Relaxed structures: WSiC2

Biaxial strain was applied to WSiC2 in the (001) plane. Positive strain is tensile. Indices refer to the conventional cell of the ordered crystal (Cm). The atoms and the rest of the lattice relaxed, so that the only stress is the imposed one.

WSiC2 (Cm), relaxed in r2SCAN (VASP):
{"group": "Cm", "cell": {"a": 14.345, "b": 3.111, "c": 6.409, "beta": 102.67}, "sites": [["C", "2a", 0.1576, 0.5, 0.3681], ["C", "2a", 0.1604, 0.5, 0.7902], ["C", "2a", 0.3351, 0, 0.6665], ["C", "2a", 0.3504, 0, 0.176], ["C", "2a", 0.4946, 0.5, 0.5016], ["C", "2a", 0.4966, 0.5, 0.9913], ["Si", "2a", 0.069, 0.5, 0.5387], ["Si", "2a", 0.4139, 0.5, 0.7102], ["Si", "2a", 0.4244, 0.5, 0.2084], ["W", "2a", 0.1034, 0.5, 0.0499], ["W", "2a", 0.2464, 0, 0.3543], ["W", "2a", 0.2481, 0, 0.8947]]}

WSiC2 (Cm), -0.8% biaxial strain in the (001) plane, relaxed in r2SCAN (VASP):
{"group": "Cm", "cell": {"a": 14.232, "b": 3.085, "c": 6.431, "beta": 102.47}, "sites": [["C", "2a", 0.157, 0.5, 0.3673], ["C", "2a", 0.1601, 0.5, 0.79], ["C", "2a", 0.3347, 0, 0.6656], ["C", "2a", 0.3508, 0, 0.1764], ["C", "2a", 0.4943, 0.5, 0.5017], ["C", "2a", 0.4963, 0.5, 0.99], ["Si", "2a", 0.0691, 0.5, 0.5397], ["Si", "2a", 0.4137, 0.5, 0.71], ["Si", "2a", 0.425, 0.5, 0.2092], ["W", "2a", 0.1032, 0.5, 0.0498], ["W", "2a", 0.2468, 0, 0.3547], ["W", "2a", 0.249, 0, 0.8955]]}

WSiC2 (Cm), -0.8% biaxial strain in the (001) plane, relaxed in PBEsol (GPAW):
{"group": "Cm", "cell": {"a": 14.212, "b": 3.072, "c": 6.405, "beta": 102.31}, "sites": [["C", "2a", 0.157, 0.5, 0.3671], ["C", "2a", 0.1606, 0.5, 0.7903], ["C", "2a", 0.3335, 0, 0.6648], ["C", "2a", 0.3503, 0, 0.1758], ["C", "2a", 0.4936, 0.5, 0.502], ["C", "2a", 0.4976, 0.5, 0.9893], ["Si", "2a", 0.0686, 0.5, 0.5404], ["Si", "2a", 0.4134, 0.5, 0.7102], ["Si", "2a", 0.4254, 0.5, 0.2092], ["W", "2a", 0.1032, 0.5, 0.0498], ["W", "2a", 0.2471, 0, 0.3552], ["W", "2a", 0.2496, 0, 0.8959]]}

WSiC2 (Cm), -1.6% biaxial strain in the (001) plane, relaxed in r2SCAN (VASP):
{"group": "Cm", "cell": {"a": 14.117, "b": 3.061, "c": 6.456, "beta": 102.26}, "sites": [["C", "2a", 0.1563, 0.5, 0.3663], ["C", "2a", 0.1598, 0.5, 0.7901], ["C", "2a", 0.3342, 0, 0.6645], ["C", "2a", 0.3512, 0, 0.1768], ["C", "2a", 0.4942, 0.5, 0.502], ["C", "2a", 0.4959, 0.5, 0.9885], ["Si", "2a", 0.0693, 0.5, 0.5409], ["Si", "2a", 0.4135, 0.5, 0.7097], ["Si", "2a", 0.4257, 0.5, 0.2103], ["W", "2a", 0.1029, 0.5, 0.0496], ["W", "2a", 0.2471, 0, 0.355], ["W", "2a", 0.25, 0, 0.8964]]}

WSiC2 (Cm), -1.6% biaxial strain in the (001) plane, relaxed in PBEsol (GPAW):
{"group": "Cm", "cell": {"a": 14.098, "b": 3.047, "c": 6.433, "beta": 102.09}, "sites": [["C", "2a", 0.0028, 0, 0.0124], ["C", "2a", 0.0066, 0, 0.4977], ["C", "2a", 0.1492, 0.5, 0.8238], ["C", "2a", 0.1672, 0.5, 0.3365], ["C", "2a", 0.3396, 0, 0.2094], ["C", "2a", 0.3438, 0, 0.6342], ["Si", "2a", 0.0737, 0, 0.7895], ["Si", "2a", 0.0868, 0, 0.2901], ["Si", "2a", 0.4311, 0, 0.4581], ["W", "2a", 0.2494, 0.5, 0.103], ["W", "2a", 0.2526, 0.5, 0.6446], ["W", "2a", 0.3972, 0, 0.9505]]}

WSiC2 (Cm), -2.4% biaxial strain in the (001) plane, relaxed in r2SCAN (VASP):
{"group": "Cm", "cell": {"a": 14.003, "b": 3.036, "c": 6.485, "beta": 102.07}, "sites": [["C", "2a", 0.1555, 0.5, 0.3651], ["C", "2a", 0.1594, 0.5, 0.7905], ["C", "2a", 0.3336, 0, 0.6631], ["C", "2a", 0.3516, 0, 0.1775], ["C", "2a", 0.494, 0.5, 0.5022], ["C", "2a", 0.4954, 0.5, 0.9868], ["Si", "2a", 0.0696, 0.5, 0.5422], ["Si", "2a", 0.4133, 0.5, 0.7092], ["Si", "2a", 0.4265, 0.5, 0.2116], ["W", "2a", 0.1024, 0.5, 0.0492], ["W", "2a", 0.2474, 0, 0.3552], ["W", "2a", 0.2512, 0, 0.8974]]}

WSiC2 (Cm), -2.4% biaxial strain in the (001) plane, relaxed in PBEsol (GPAW):
{"group": "Cm", "cell": {"a": 13.983, "b": 3.022, "c": 6.464, "beta": 101.86}, "sites": [["C", "2a", 0.1553, 0.5, 0.3642], ["C", "2a", 0.1601, 0.5, 0.7911], ["C", "2a", 0.3321, 0, 0.6619], ["C", "2a", 0.3513, 0, 0.1767], ["C", "2a", 0.4932, 0.5, 0.5027], ["C", "2a", 0.4966, 0.5, 0.9856], ["Si", "2a", 0.0694, 0.5, 0.5435], ["Si", "2a", 0.4128, 0.5, 0.7094], ["Si", "2a", 0.4274, 0.5, 0.2121], ["W", "2a", 0.1023, 0.5, 0.0491], ["W", "2a", 0.2477, 0, 0.3554], ["W", "2a", 0.2518, 0, 0.8982]]}

WSiC2 (Cm), -2.4% biaxial strain in the (001) plane, other dimensions held, relaxed in r2SCAN (VASP):
{"group": "Cm", "cell": {"a": 14.003, "b": 3.036, "c": 6.401, "beta": 102.37}, "sites": [["C", "2a", 0.1556, 0.5, 0.3666], ["C", "2a", 0.1599, 0.5, 0.789], ["C", "2a", 0.3345, 0, 0.6643], ["C", "2a", 0.3518, 0, 0.1778], ["C", "2a", 0.4937, 0.5, 0.5023], ["C", "2a", 0.4957, 0.5, 0.9881], ["Si", "2a", 0.0687, 0.5, 0.5409], ["Si", "2a", 0.4136, 0.5, 0.7096], ["Si", "2a", 0.4261, 0.5, 0.2106], ["W", "2a", 0.1026, 0.5, 0.0488], ["W", "2a", 0.2473, 0, 0.3555], ["W", "2a", 0.2507, 0, 0.8965]]}

WSiC2 (Cm), -2.4% biaxial strain in the (001) plane, other dimensions held, relaxed in PBEsol (GPAW):
{"group": "Cm", "cell": {"a": 13.983, "b": 3.022, "c": 6.372, "beta": 102.24}, "sites": [["C", "2a", 0.1555, 0.5, 0.3662], ["C", "2a", 0.1606, 0.5, 0.7892], ["C", "2a", 0.3331, 0, 0.6635], ["C", "2a", 0.3513, 0, 0.1773], ["C", "2a", 0.4929, 0.5, 0.5026], ["C", "2a", 0.4969, 0.5, 0.9873], ["Si", "2a", 0.0682, 0.5, 0.5417], ["Si", "2a", 0.4132, 0.5, 0.7099], ["Si", "2a", 0.4268, 0.5, 0.2106], ["W", "2a", 0.1026, 0.5, 0.0487], ["W", "2a", 0.2476, 0, 0.3559], ["W", "2a", 0.2512, 0, 0.8971]]}
